Computed properties of Cs4Hg2Te3S (Pm)

Cs4Hg2Te3S was derived from Cs2HgSe2 (Pbam) by replacing Se by S, then replacing 75% of the S by Te in an ordered pattern.

We optimised the atoms and lattice with plane-wave PBEsol in GPAW, keeping the symmetry. For comparison we relaxed it with the machine-learned potential PET-MAD-S 1.6.

Computing times, on virtual CPUs of a shared server
Method | k-points | One run
PBEsol (GPAW) | 3×3×6 | 5.3 min on 2 CPUs
PET-MAD-S 1.6 | n/a | under 1 s on 1 CPU
One run is the wall time to compute the 10-atom cell from scratch, at fixed geometry with those k-points, plus any analysis of its bands, orbitals and charges, which differs between methods.

Spin-orbit coupling is left out of the properties listed below, though the crystal holds Hg and Te. The formation energy's elemental references include the S8 molecule.

Monoclinic, Pm (No. 6), with a = 8.508 Å, b = 4.906 Å, c = 10.548 Å, β = 90.6°
Te 1a (0.775, 0, 0.5953), 1a (0.213, 0, 0.3953), 1a (0.270, 0, 0.9122)
S 1a (0.736, 0, 0.0905)
Cs 1b (0.625, 1/2, 0.8497), 1b (0.414, 1/2, 0.1702), 1b (0.111, 1/2, 0.6637), 1b (0.878, 1/2, 0.3149)
Hg 1a (0.491, 0, 0.5015), 1a (0.988, 0, 0.0068)

Property | Method and value
Band gap (eV) | PBEsol gives 1.74
Formation energy (eV/atom) | PBEsol gives −0.786, PET-MAD-S 1.6 gives −0.974
Volume per atom (Å³) | PBEsol gives 44.02, PET-MAD-S 1.6 gives 45.97
Bulk modulus (GPa) | PET-MAD-S 1.6 gives 12
Harmonic-mean electron mass (m_e) | PBEsol gives 0.405

In PBEsol the gap is direct; the valence edge is mainly Te p.

At 0 K, PET-MAD-S 1.6 finds no imaginary vibration in a supercell of 40 atoms. Its PBEsol energy of mixing from Cs2HgS2 and Cs2HgTe2 in the Pbam structure is +9 meV/atom.